Relaxed structures: CdZnV2O7

In CdZnV2O7, every Zn atom was replaced by Mg, Cu or Hg. Each began in the structure of CdZnV2O7, and the atoms and the lattice relaxed within its symmetry.

CdZnV2O7 (C2), relaxed in LDA (GPAW) (doubtful):
{"group": "C2", "cell": {"a": 6.638, "b": 8.53, "c": 4.881, "beta": 102.7}, "sites": [["Cd", "2b", 0, 0.7041, 0.5], ["O", "2a", 0, 0.9589, 0], ["O", "4c", 0.0948, 0.5043, 0.7819], ["O", "4c", 0.2056, 0.166, 0.7318], ["O", "4c", 0.2386, 0.3427, 0.3008], ["V", "4c", 0.2327, 0.9971, 0.9065], ["Zn", "2b", 0, 0.3166, 0.5]]}
